Relaxed structures: HfZrS4

A uniaxial stress strained HfZrS4 along [010]. Positive strain is tensile. Indices refer to the conventional cell of the ordered crystal (P2/m). On the hexagonal axes of the simpler crystal in which Zr and Hf aren't told apart, [010] is of the type <11-20>. The atoms and the rest of the lattice relaxed, so that the only stress is the imposed one.

HfZrS4 (P2/m), relaxed in HSE06+D3 (VASP):
{"group": "P2/m", "cell": {"a": 6.303, "b": 3.639, "c": 12.306, "beta": 99.67}, "sites": [["Hf", "2n", 0.418, 0.5, 0.7524], ["S", "2m", 0.2153, 0, 0.6344], ["S", "2m", 0.3795, 0, 0.1295], ["S", "2n", 0.1262, 0.5, 0.8709], ["S", "2n", 0.2904, 0.5, 0.366], ["Zr", "2m", 0.082, 0, 0.2476]]}

HfZrS4 (P2/m), -1% uniaxial strain along [010], relaxed in HSE06+D3 (VASP):
{"group": "P2/m", "cell": {"a": 6.314, "b": 3.603, "c": 12.327, "beta": 99.61}, "sites": [["Hf", "2n", 0.4177, 0.5, 0.7525], ["S", "2m", 0.2143, 0, 0.6341], ["S", "2m", 0.379, 0, 0.1291], ["S", "2n", 0.1266, 0.5, 0.8713], ["S", "2n", 0.2914, 0.5, 0.3663], ["Zr", "2m", 0.0823, 0, 0.2475]]}

HfZrS4 (P2/m), -1% uniaxial strain along [010], relaxed in rVV10 (our DFT code):
{"group": "P2/m", "cell": {"a": 6.397, "b": 3.651, "c": 12.013, "beta": 100.2}, "sites": [["Hf", "2n", 0.417, 0.5, 0.7528], ["S", "2m", 0.2108, 0, 0.6293], ["S", "2m", 0.3768, 0, 0.1238], ["S", "2n", 0.1278, 0.5, 0.8766], ["S", "2n", 0.2942, 0.5, 0.3711], ["Zr", "2m", 0.0831, 0, 0.2473]]}

HfZrS4 (P2/m), -1% uniaxial strain along [010], relaxed in r2SCAN+D3(BJ) (our DFT code):
{"group": "P2/m", "cell": {"a": 6.337, "b": 3.616, "c": 12.052, "beta": 100.06}, "sites": [["Hf", "2n", 0.4167, 0.5, 0.7527], ["S", "2m", 0.2116, 0, 0.6312], ["S", "2m", 0.3781, 0, 0.1259], ["S", "2n", 0.1273, 0.5, 0.8746], ["S", "2n", 0.2941, 0.5, 0.3692], ["Zr", "2m", 0.0833, 0, 0.2474]]}

HfZrS4 (P2/m), -1% uniaxial strain along [010], relaxed in r2SCAN+rVV10 (our DFT code):
{"group": "P2/m", "cell": {"a": 6.34, "b": 3.618, "c": 12.079, "beta": 100.09}, "sites": [["Hf", "2n", 0.416, 0.5, 0.7528], ["S", "2m", 0.2107, 0, 0.6315], ["S", "2m", 0.3788, 0, 0.1259], ["S", "2n", 0.1268, 0.5, 0.8746], ["S", "2n", 0.2951, 0.5, 0.369], ["Zr", "2m", 0.084, 0, 0.2472]]}

HfZrS4 (P2/m), -2% uniaxial strain along [010], relaxed in HSE06+D3 (VASP):
{"group": "P2/m", "cell": {"a": 6.325, "b": 3.567, "c": 12.355, "beta": 99.4}, "sites": [["Hf", "2n", 0.419, 0.5, 0.7526], ["S", "2m", 0.2155, 0, 0.6339], ["S", "2m", 0.3776, 0, 0.1288], ["S", "2n", 0.128, 0.5, 0.8716], ["S", "2n", 0.2902, 0.5, 0.3665], ["Zr", "2m", 0.081, 0, 0.2474]]}

HfZrS4 (P2/m), -2% uniaxial strain along [010], relaxed in rVV10 (our DFT code):
{"group": "P2/m", "cell": {"a": 6.409, "b": 3.615, "c": 12.041, "beta": 100.17}, "sites": [["Hf", "2n", 0.4159, 0.5, 0.7528], ["S", "2m", 0.2088, 0, 0.6289], ["S", "2m", 0.377, 0, 0.1235], ["S", "2n", 0.1276, 0.5, 0.8769], ["S", "2n", 0.2961, 0.5, 0.3714], ["Zr", "2m", 0.0841, 0, 0.2474]]}

HfZrS4 (P2/m), -2% uniaxial strain along [010], relaxed in r2SCAN+D3(BJ) (our DFT code):
{"group": "P2/m", "cell": {"a": 6.348, "b": 3.58, "c": 12.072, "beta": 100.03}, "sites": [["Hf", "2n", 0.4157, 0.5, 0.7528], ["S", "2m", 0.2097, 0, 0.6309], ["S", "2m", 0.3783, 0, 0.1254], ["S", "2n", 0.1272, 0.5, 0.875], ["S", "2n", 0.296, 0.5, 0.3695], ["Zr", "2m", 0.0843, 0, 0.2473]]}

HfZrS4 (P2/m), -2% uniaxial strain along [010], relaxed in r2SCAN+rVV10 (our DFT code):
{"group": "P2/m", "cell": {"a": 6.352, "b": 3.582, "c": 12.101, "beta": 100.06}, "sites": [["Hf", "2n", 0.4149, 0.5, 0.7529], ["S", "2m", 0.2087, 0, 0.6312], ["S", "2m", 0.379, 0, 0.1255], ["S", "2n", 0.1265, 0.5, 0.875], ["S", "2n", 0.2971, 0.5, 0.3692], ["Zr", "2m", 0.0852, 0, 0.2472]]}

HfZrS4 (P2/m), -3% uniaxial strain along [010], relaxed in HSE06+D3 (VASP):
{"group": "P2/m", "cell": {"a": 6.335, "b": 3.53, "c": 12.374, "beta": 99.42}, "sites": [["Hf", "2n", 0.4175, 0.5, 0.7526], ["S", "2m", 0.213, 0, 0.6336], ["S", "2m", 0.378, 0, 0.1284], ["S", "2n", 0.1277, 0.5, 0.8721], ["S", "2n", 0.2927, 0.5, 0.3668], ["Zr", "2m", 0.0825, 0, 0.2474]]}

HfZrS4 (P2/m), -3% uniaxial strain along [010], relaxed in rVV10 (our DFT code):
{"group": "P2/m", "cell": {"a": 6.42, "b": 3.578, "c": 12.064, "beta": 100.14}, "sites": [["Hf", "2n", 0.415, 0.5, 0.7528], ["S", "2m", 0.207, 0, 0.6286], ["S", "2m", 0.3771, 0, 0.1231], ["S", "2n", 0.1275, 0.5, 0.8772], ["S", "2n", 0.298, 0.5, 0.3717], ["Zr", "2m", 0.085, 0, 0.2473]]}

HfZrS4 (P2/m), -3% uniaxial strain along [010], relaxed in r2SCAN+D3(BJ) (our DFT code):
{"group": "P2/m", "cell": {"a": 6.358, "b": 3.543, "c": 12.093, "beta": 100.0}, "sites": [["Hf", "2n", 0.4146, 0.5, 0.7528], ["S", "2m", 0.2077, 0, 0.6306], ["S", "2m", 0.3785, 0, 0.125], ["S", "2n", 0.127, 0.5, 0.8754], ["S", "2n", 0.298, 0.5, 0.3698], ["Zr", "2m", 0.0854, 0, 0.2472]]}

HfZrS4 (P2/m), -3% uniaxial strain along [010], relaxed in r2SCAN+rVV10 (our DFT code):
{"group": "P2/m", "cell": {"a": 6.363, "b": 3.545, "c": 12.123, "beta": 100.05}, "sites": [["Hf", "2n", 0.4133, 0.5, 0.753], ["S", "2m", 0.2062, 0, 0.6309], ["S", "2m", 0.3796, 0, 0.1251], ["S", "2n", 0.126, 0.5, 0.8754], ["S", "2n", 0.2996, 0.5, 0.3695], ["Zr", "2m", 0.0867, 0, 0.2471]]}

HfZrS4 (P2/m), -3% uniaxial strain along [010], other dimensions held, relaxed in HSE06+D3 (VASP):
{"group": "P2/m", "cell": {"a": 6.303, "b": 3.53, "c": 12.312, "beta": 99.66}, "sites": [["Hf", "2n", 0.4141, 0.5, 0.7526], ["S", "2m", 0.2086, 0, 0.6327], ["S", "2m", 0.3804, 0, 0.1275], ["S", "2n", 0.1253, 0.5, 0.873], ["S", "2n", 0.2971, 0.5, 0.3678], ["Zr", "2m", 0.0859, 0, 0.2474]]}

HfZrS4 (P2/m), -3% uniaxial strain along [010], other dimensions held, relaxed in rVV10 (our DFT code):
{"group": "P2/m", "cell": {"a": 6.385, "b": 3.578, "c": 11.992, "beta": 100.24}, "sites": [["Hf", "2n", 0.4151, 0.5, 0.7527], ["S", "2m", 0.2067, 0, 0.6276], ["S", "2m", 0.3766, 0, 0.1222], ["S", "2n", 0.128, 0.5, 0.8782], ["S", "2n", 0.2982, 0.5, 0.3728], ["Zr", "2m", 0.0849, 0, 0.2474]]}

HfZrS4 (P2/m), -3% uniaxial strain along [010], other dimensions held, relaxed in r2SCAN+D3(BJ) (our DFT code):
{"group": "P2/m", "cell": {"a": 6.325, "b": 3.543, "c": 12.029, "beta": 100.1}, "sites": [["Hf", "2n", 0.4145, 0.5, 0.7528], ["S", "2m", 0.2072, 0, 0.6296], ["S", "2m", 0.3783, 0, 0.1242], ["S", "2n", 0.1273, 0.5, 0.8763], ["S", "2n", 0.2985, 0.5, 0.3708], ["Zr", "2m", 0.0855, 0, 0.2473]]}

HfZrS4 (P2/m), -3% uniaxial strain along [010], other dimensions held, relaxed in r2SCAN+rVV10 (our DFT code):
{"group": "P2/m", "cell": {"a": 6.329, "b": 3.545, "c": 12.052, "beta": 100.07}, "sites": [["Hf", "2n", 0.4144, 0.5, 0.7529], ["S", "2m", 0.2073, 0, 0.6299], ["S", "2m", 0.3785, 0, 0.1241], ["S", "2n", 0.1271, 0.5, 0.8764], ["S", "2n", 0.2986, 0.5, 0.3706], ["Zr", "2m", 0.0856, 0, 0.2472]]}
